Relaxed structures: MgCd2ZnSe4

In MgCd2ZnSe4, every Se atom was replaced by S or Te. Each began in the structure of MgCd2ZnSe4, and the atoms and the lattice relaxed within its symmetry.

MgCd2ZnSe4 (P3m1), relaxed in LDA (GPAW):
{"group": "P3m1", "cell": {"a": 4.131, "c": 13.603}, "sites": [["Cd", "1c", "2/3", "1/3", 0.2515], ["Cd", "1c", "2/3", "1/3", 0.7412], ["Mg", "1b", "1/3", "2/3", 0.9998], ["Se", "1b", "1/3", "2/3", 0.3224], ["Se", "1b", "1/3", "2/3", 0.813], ["Se", "1c", "2/3", "1/3", 0.0614], ["Se", "1c", "2/3", "1/3", 0.5504], ["Zn", "1b", "1/3", "2/3", 0.4997]]}

MgCd2ZnS4 (P3m1), relaxed in LDA (GPAW):
{"group": "P3m1", "cell": {"a": 3.946, "c": 12.989}, "sites": [["Cd", "1c", "2/3", "1/3", 0.2513], ["Cd", "1c", "2/3", "1/3", 0.7412], ["Mg", "1b", "1/3", "2/3", 0.9999], ["S", "1b", "1/3", "2/3", 0.3231], ["S", "1b", "1/3", "2/3", 0.8138], ["S", "1c", "2/3", "1/3", 0.0607], ["S", "1c", "2/3", "1/3", 0.5498], ["Zn", "1b", "1/3", "2/3", 0.4995]]}

MgCd2ZnTe4 (P3m1), relaxed in PBEsol (VASP):
{"group": "P3m1", "cell": {"a": 4.495, "c": 14.822}, "sites": [["Cd", "1c", "2/3", "1/3", 0.2524], ["Cd", "1c", "2/3", "1/3", 0.7411], ["Mg", "1b", "1/3", "2/3", 0.999], ["Te", "1b", "1/3", "2/3", 0.3214], ["Te", "1b", "1/3", "2/3", 0.8109], ["Te", "1c", "2/3", "1/3", 0.0634], ["Te", "1c", "2/3", "1/3", 0.5516], ["Zn", "1b", "1/3", "2/3", 0.4996]]}

MgCd2ZnTe4 (P3m1), relaxed in LDA (GPAW):
{"group": "P3m1", "cell": {"a": 4.424, "c": 14.614}, "sites": [["Cd", "1c", "2/3", "1/3", 0.2528], ["Cd", "1c", "2/3", "1/3", 0.7406], ["Mg", "1b", "1/3", "2/3", 0.9987], ["Te", "1b", "1/3", "2/3", 0.3216], ["Te", "1b", "1/3", "2/3", 0.8102], ["Te", "1c", "2/3", "1/3", 0.0644], ["Te", "1c", "2/3", "1/3", 0.5515], ["Zn", "1b", "1/3", "2/3", 0.4996]]}

MgCd2ZnS4 (P3m1), held on the lattice of MgCd2ZnSe4, relaxed in PBEsol (VASP):
{"group": "P3m1", "cell": {"a": 4.192, "c": 13.778}, "sites": [["Cd", "1c", "2/3", "1/3", 0.253], ["Cd", "1c", "2/3", "1/3", 0.743], ["Mg", "1b", "1/3", "2/3", 0.0002], ["S", "1b", "1/3", "2/3", 0.3216], ["S", "1b", "1/3", "2/3", 0.8129], ["S", "1c", "2/3", "1/3", 0.0612], ["S", "1c", "2/3", "1/3", 0.5506], ["Zn", "1b", "1/3", "2/3", 0.4969]]}

MgCd2ZnS4 (P3m1), held on the lattice of MgCd2ZnSe4, relaxed in LDA (GPAW):
{"group": "P3m1", "cell": {"a": 4.131, "c": 13.603}, "sites": [["Cd", "1c", "2/3", "1/3", 0.2535], ["Cd", "1c", "2/3", "1/3", 0.7421], ["Mg", "1b", "1/3", "2/3", 0.0002], ["S", "1b", "1/3", "2/3", 0.3219], ["S", "1b", "1/3", "2/3", 0.812], ["S", "1c", "2/3", "1/3", 0.0623], ["S", "1c", "2/3", "1/3", 0.5504], ["Zn", "1b", "1/3", "2/3", 0.497]]}
